Monoclinic MnNi2S6 from first principles

The starting structure is a calculated one from the Alexandria database (agm005689962).

The geometry is from r2SCAN+rVV10 (our DFT code, 500 eV cutoff) under symmetry constraints. Single-point runs followed with MS1 (VASP). Values from rVV10 (our DFT code) follow a separate relaxation.

Computing times, on virtual CPUs of a shared AMD EPYC server
Method | k-points | One run
r2SCAN+rVV10 (our DFT code) | 8×8×8 | 2.9 min on 2 CPUs
r2SCAN+rVV10 (VASP) | 8×8×8 | not given
rVV10 (our DFT code) | 8×8×8 | 84 s on 2 CPUs
r2SCAN (our DFT code) | 8×8×8 | 79 s on 2 CPUs
MS1 (VASP) | 8×8×8 | not given
HISS (our DFT code) | 4×4×4 | 3.7 min on 2 CPUs
HSE06 (our DFT code) | 4×4×4 | 2.8 min on 2 CPUs
PBEsol+DMFT (w2dynamics) | 12×12×12 | not given
One run is the wall time to compute the 9-atom cell from scratch, at fixed geometry with those k-points, plus any analysis of its bands, orbitals and charges, which differs between methods. DMFT's k-points and times are for primitive cells, which can have fewer atoms, and one run covers its bands and all the iterations of its loop.

The formation energy's elemental references include antiferromagnetic fcc Mn and the S8 molecule. MS1 is a meta-GGA “made simple”, with one fitted parameter. MS1 typically makes a semiconductor's gap 0.6 eV too narrow. Bulk MnNi2S6 was computed with parallel spins. At its relaxed geometry under rVV10, the lower of two antiparallel starts ends within 15 meV per magnetic atom, so the true order is left open.

Property | r2SCAN+rVV10 | rVV10 | MS1
Band gap (eV) | 0.00 | 0.00 | 0.15
Formation energy (eV/atom) | −0.560 | −0.462 | n/a
Spin moment per atom (μB) | 0.33 | 0.32 | 0.33
Volume per atom (Å³) | 17.60 | 17.80 | n/a
Bulk modulus (GPa) | n/a | 44 | n/a
Shear modulus (GPa) | n/a | 14 | n/a
Highest TO phonon at Γ (cm⁻¹) | n/a | 343 | n/a

It has no band gap in r2SCAN+rVV10. Dynamical mean-field theory (PBEsol+DMFT in w2dynamics; U = 6 eV and J = 0.76 eV on Mn d; U = 8.5 eV and J = 0.93 eV on Ni d; a static U of 3 eV on S p) describes the paramagnet at 600 K. Such results depend on U and J, and some true Mott insulators stay metals. The paramagnet is a metal whose carriers scatter off the localised d electrons of Mn, so no mass enhancement is given. It has unscreened d moments of up to 3.1 μB.

At 0 K, rVV10 finds no imaginary vibration at the zone centre.

Monoclinic, C2/m (No. 12), with a = 11.252 Å, b = 3.320 Å, c = 9.468 Å, β = 116.4°
S 4i (0.0148, 0, 0.253), 4i (0.3167, 0, 0.422), 4i (0.6613, 0, 0.091)
Mn 2a (0, 0, 0)
Ni 4i (0.3329, 0, 0.666)

Mn has 6 S at 2.32 to 2.33 Å; Ni has 6 S at 2.23 to 2.28 Å.